Crystal record: CrMnTe2 (Pmma)

The starting structure is that of CrTe (Pnma), with 1/2 of the Cr replaced by Mn in one ordered arrangement.

How was it computed?
We optimised the atoms and lattice with plane-wave PBEsol in GPAW, keeping the symmetry. We then ran the hybrid HSEsol (VASP) on the result.

Computing times, on virtual CPUs of a shared server
Method | k-points | One run
PBEsol (GPAW) | 9×5×6 | 2.6 min on 8 CPUs
r2SCAN (VASP) | 9×5×6 | not given
HSEsol (VASP) | 5×3×4 | not given
One run is the wall time to compute the 8-atom cell from scratch, at fixed geometry with those k-points, plus any analysis of its bands, orbitals and charges, which differs between methods.

The formation energy's elemental references include antiferromagnetic fcc Mn. Bulk CrMnTe2 was computed with parallel spins. At its relaxed geometry under PBEsol, one antiparallel start ends within 15 meV per magnetic atom, so the true order is left open. The k-mesh alone can make changes of about 3% in the density of states, so its trend here is hardly resolved.

Where are the atoms?
The crystal is orthorhombic (Pmma). Its primitive cell in JSON:
{"lattice_angstrom": [[4.0576, 0.0, 0.0], [0.0, 7.1141, 0.0], [0.0, 0.0, 5.8227]], "species": ["Cr", "Cr", "Mn", "Mn", "Te", "Te", "Te", "Te"], "fractional": [[0.5, 0.0, 0.5], [0.5, 0.0, 0.0], [0.0, 0.5, 0.5], [0.0, 0.5, 0.0], [0.0, 0.8369, 0.75], [0.0, 0.1631, 0.25], [0.5, 0.6708, 0.25], [0.5, 0.3292, 0.75]]}

What does the calculation predict?
Property | Method and value
Formation energy (eV/atom) | PBEsol gives 0.023
Spin moment per atom (μB) | PBEsol gives 1.81, HSEsol gives 2.13
Volume per atom (Å³) | PBEsol gives 21.01

It has no band gap in PBEsol, and the states at the Fermi level are mainly Mn d and Cr d. r2SCAN in the program VASP disagrees on the formation energy, giving −0.433 eV/atom. The machine-learned potential MACE-MPA-0 disagrees on the volume per atom, giving 23.60 Å³.

What is known of its stability?
At 0 K, local-orbital PBEsol in the program CP2K finds no imaginary vibration at the zone centre. In PBEsol another structure, of space group P-3m1, lies 3 meV/atom lower.